Relaxed structures: RuSb2

Biaxial strain was applied to RuSb2 in the (001) plane. Positive strain is tensile. The atoms and the rest of the lattice relaxed, so that the only stress is the imposed one.

RuSb2 (Pnnm), -2.4% biaxial strain in the (001) plane, relaxed in PBE (VASP):
{"group": "Pnnm", "cell": {"a": 5.874, "b": 6.581, "c": 3.272}, "sites": [["Ru", "2a", 0, 0, 0], ["Sb", "4g", 0.1834, 0.3582, 0]]}

RuSb2 (Pnnm), -1.2% biaxial strain in the (001) plane, relaxed in PBE (VASP):
{"group": "Pnnm", "cell": {"a": 5.946, "b": 6.662, "c": 3.246}, "sites": [["Ru", "2a", 0, 0, 0], ["Sb", "4g", 0.1828, 0.3578, 0]]}

RuSb2 (Pnnm), +1.2% biaxial strain in the (001) plane, relaxed in PBE (VASP):
{"group": "Pnnm", "cell": {"a": 6.09, "b": 6.824, "c": 3.205}, "sites": [["Ru", "2a", 0, 0, 0], ["Sb", "4g", 0.1825, 0.3573, 0]]}

RuSb2 (Pnnm), +2.4% biaxial strain in the (001) plane, relaxed in PBE (VASP):
{"group": "Pnnm", "cell": {"a": 6.163, "b": 6.905, "c": 3.188}, "sites": [["Ru", "2a", 0, 0, 0], ["Sb", "4g", 0.1827, 0.3572, 0]]}

RuSb2 (Pnnm), +2.4% biaxial strain in the (001) plane, other dimensions held, relaxed in PBE (VASP):
{"group": "Pnnm", "cell": {"a": 6.163, "b": 6.905, "c": 3.224}, "sites": [["Ru", "2a", 0, 0, 0], ["Sb", "4g", 0.1834, 0.3574, 0]]}
